Relaxed structures: Sc4Zr

In Sc4Zr, one Sc atom in 24 was replaced by Ti or Hf. All runs used one cell of 30 atoms, in which the atoms and the lattice relaxed.

Sc4Zr (C2/m), relaxed in r2SCAN:
{"group": "C2/m", "cell": {"a": 10.303, "b": 4.592, "c": 7.286, "beta": 134.94}, "sites": [["Sc", "4i", 0.1026, 0.5, 0.3957], ["Sc", "4i", 0.2071, 0, 0.81], ["Zr", "2a", 0, 0, 0]]}

Sc4Zr (C2/m), relaxed in PBEsol:
{"group": "C2/m", "cell": {"a": 10.123, "b": 4.498, "c": 7.159, "beta": 134.97}, "sites": [["Sc", "4i", 0.1019, 0.5, 0.3956], ["Sc", "4i", 0.2065, 0, 0.8086], ["Zr", "2a", 0, 0, 0]]}

Ti substituting for Sc in Sc4Zr (C2/m), 1 in 24, relaxed in r2SCAN:
30
Lattice="-3.6219 -3.6225 -6.8568 3.6219 3.6225 -6.8568 7.2842 -7.2854 0" pbc="T T T"
Sc 2.16 -0.72 -11.463
Sc 5.155 -6.53 -11.421
Zr 3.652 -3.639 -11.432
Sc 4.444 -8.782 -9.097
Sc 2.886 -5.767 -9.141
Sc 5.782 -4.4 -9.125
Sc 1.467 -2.88 -9.115
Sc 4.37 -1.523 -9.136
Zr -0.027 -0.073 -9.072
Sc 2.9 1.509 -9.128
Sc 2.14 -7.994 -6.857
Sc 5.171 -6.596 -6.857
Sc 8.029 -5.162 -6.857
Sc 0.728 -5.09 -6.857
Zr -3.534 -3.596 -6.857
Zr 3.634 -3.63 -6.857
Sc 6.526 -2.157 -6.857
Ti -0.762 -2.087 -6.857
Sc 2.08 -0.78 -6.857
Sc 5.124 0.725 -6.857
Sc 4.444 -8.782 -4.617
Sc 2.886 -5.767 -4.572
Sc 5.782 -4.4 -4.588
Sc 1.467 -2.88 -4.598
Sc 4.37 -1.523 -4.578
Zr -0.027 -0.073 -4.641
Sc 2.9 1.509 -4.586
Sc 5.155 -6.53 -2.293
Zr 3.652 -3.639 -2.282
Sc 2.16 -0.72 -2.251

Ti substituting for Sc in Sc4Zr (C2/m), 1 in 24, relaxed in PBEsol:
30
Lattice="-3.5611 -3.5604 -6.7191 3.5611 3.5604 -6.7191 7.1498 -7.1484 0" pbc="T T T"
Sc 5.057 -6.412 -11.196
Zr 3.579 -3.564 -11.201
Sc 2.118 -0.702 -11.227
Sc 2.841 -5.666 -8.958
Sc 4.291 -1.49 -8.955
Sc 4.35 -8.618 -8.919
Sc 5.681 -4.312 -8.944
Sc 1.439 -2.832 -8.929
Zr -0.024 -0.067 -8.9
Sc 2.852 1.475 -8.947
Sc 2.102 -7.842 -6.719
Sc 5.069 -6.473 -6.719
Sc 7.88 -5.054 -6.719
Sc 0.703 -4.992 -6.719
Zr 3.574 -3.563 -6.719
Zr -3.493 -3.537 -6.719
Ti -0.739 -2.06 -6.719
Sc 6.417 -2.118 -6.719
Sc 2.052 -0.758 -6.719
Sc 5.032 0.711 -6.719
Sc 4.35 -8.618 -4.519
Sc 2.841 -5.666 -4.48
Sc 5.681 -4.312 -4.495
Sc 1.439 -2.832 -4.509
Sc 4.291 -1.49 -4.483
Zr -0.024 -0.067 -4.539
Sc 2.852 1.475 -4.491
Sc 5.057 -6.412 -2.242
Zr 3.579 -3.564 -2.237
Sc 2.118 -0.702 -2.211

Hf substituting for Sc in Sc4Zr (C2/m), 1 in 24, relaxed in r2SCAN:
30
Lattice="-3.6337 -3.6352 -6.8715 3.6337 3.6352 -6.8715 7.2966 -7.2997 0" pbc="T T T"
Sc 5.152 -6.542 -11.451
Zr 3.657 -3.654 -11.455
Sc 2.16 -0.73 -11.479
Sc 2.893 -5.781 -9.163
Sc 4.392 -1.522 -9.156
Sc 2.903 1.514 -9.16
Sc 4.428 -8.801 -9.131
Sc 5.787 -4.403 -9.147
Sc 1.488 -2.889 -9.143
Zr -0.023 -0.053 -9.109
Sc 2.142 -8.018 -6.872
Sc 5.167 -6.591 -6.872
Sc 8.038 -5.175 -6.872
Sc 0.737 -5.118 -6.872
Zr -3.574 -3.62 -6.872
Zr 3.64 -3.637 -6.872
Sc 6.539 -2.154 -6.872
Hf -0.75 -2.124 -6.872
Sc 2.116 -0.763 -6.872
Sc 5.141 0.738 -6.872
Sc 4.428 -8.801 -4.612
Sc 2.893 -5.781 -4.58
Sc 5.787 -4.403 -4.596
Sc 1.488 -2.889 -4.6
Sc 4.392 -1.522 -4.587
Zr -0.023 -0.053 -4.634
Sc 2.903 1.514 -4.583
Sc 5.152 -6.542 -2.292
Zr 3.657 -3.654 -2.288
Sc 2.16 -0.73 -2.264

Hf substituting for Sc in Sc4Zr (C2/m), 1 in 24, relaxed in PBEsol:
30
Lattice="-3.572 -3.5709 -6.735 3.572 3.5709 -6.735 7.1641 -7.1618 0" pbc="T T T"
Sc 5.057 -6.423 -11.227
Zr 3.586 -3.579 -11.227
Sc 2.12 -0.713 -11.245
Sc 4.337 -8.634 -8.955
Sc 2.848 -5.678 -8.981
Sc 5.687 -4.316 -8.966
Sc 1.458 -2.842 -8.959
Sc 4.311 -1.489 -8.976
Sc 2.855 1.481 -8.978
Zr -0.019 -0.045 -8.936
Sc 2.106 -7.865 -6.735
Sc 5.067 -6.468 -6.735
Sc 7.889 -5.067 -6.735
Sc 0.713 -5.018 -6.735
Zr -3.528 -3.555 -6.735
Zr 3.579 -3.571 -6.735
Hf -0.729 -2.097 -6.735
Sc 6.431 -2.116 -6.735
Sc 2.085 -0.741 -6.735
Sc 5.049 0.721 -6.735
Sc 4.337 -8.634 -4.515
Sc 2.848 -5.678 -4.489
Sc 5.687 -4.316 -4.505
Sc 1.458 -2.842 -4.511
Sc 4.311 -1.489 -4.494
Zr -0.019 -0.045 -4.534
Sc 2.855 1.481 -4.492
Sc 5.057 -6.423 -2.243
Zr 3.586 -3.579 -2.243
Sc 2.12 -0.713 -2.225
